Relaxed structures: Hf2Ge

One point defect at a time was put into strained Hf2Ge: Ge vacancy; Hf-on-Ge antisite; Hf vacancy. The perfect cell has 24 atoms. Its lattice was held, and the atoms relaxed.

Hf2Ge (I4/mcm), under -2% of biaxial strain in the (001) plane, relaxed in PBE (VASP):
{"group": "I4/mcm", "cell": {"a": 6.499, "c": 5.378}, "sites": [["Ge", "4a", 0, 0, 0.25], ["Hf", "8h", 0.156, 0.344, 0]]}

A neutral Ge vacancy in Hf2Ge (I4/mcm), under -2% of biaxial strain in the (001) plane, 24-atom cell, relaxed in PBE (VASP):
{"group": "I422", "cell": {"a": 9.191, "c": 10.755}, "sites": [["Ge", "2a", 0, 0, 0], ["Ge", "4c", 0, 0.5, 0], ["Ge", "4d", 0, 0.5, 0.25], ["Ge", "4e", 0, 0, 0.2516], ["Hf", "16k", 0.0905, 0.2467, 0.6256], ["Hf", "16k", 0.0964, 0.2505, 0.1245]]}

A neutral Hf-on-Ge antisite in Hf2Ge (I4/mcm), under -2% of biaxial strain in the (001) plane, 24-atom cell, relaxed in PBE (VASP):
{"group": "I422", "cell": {"a": 9.191, "c": 10.755}, "sites": [["Ge", "2a", 0, 0, 0], ["Ge", "4c", 0, 0.5, 0], ["Ge", "4d", 0, 0.5, 0.25], ["Ge", "4e", 0, 0, 0.2491], ["Hf", "2b", 0, 0, 0.5], ["Hf", "16k", 0.0929, 0.2507, 0.1229], ["Hf", "16k", 0.0948, 0.2546, 0.6302]]}

A neutral Hf vacancy in Hf2Ge (I4/mcm), under -2% of biaxial strain in the (001) plane, 24-atom cell, relaxed in PBE (VASP):
{"group": "Imm2", "cell": {"a": 9.191, "b": 10.755, "c": 9.191}, "sites": [["Ge", "8e", 0.2403, 0.3776, 0.2565], ["Ge", "8e", 0.2446, 0.3764, 0.7465], ["Hf", "2a", 0, 0, 0.3439], ["Hf", "2a", 0, 0, 0.6616], ["Hf", "2b", 0, 0.5, 0.6304], ["Hf", "4c", 0.1551, 0, 0.0011], ["Hf", "4c", 0.1584, 0.5, 0.9976], ["Hf", "4d", 0, 0.2479, 0.1576], ["Hf", "4d", 0, 0.2494, 0.8435], ["Hf", "8e", 0.1584, 0.2408, 0.502]]}
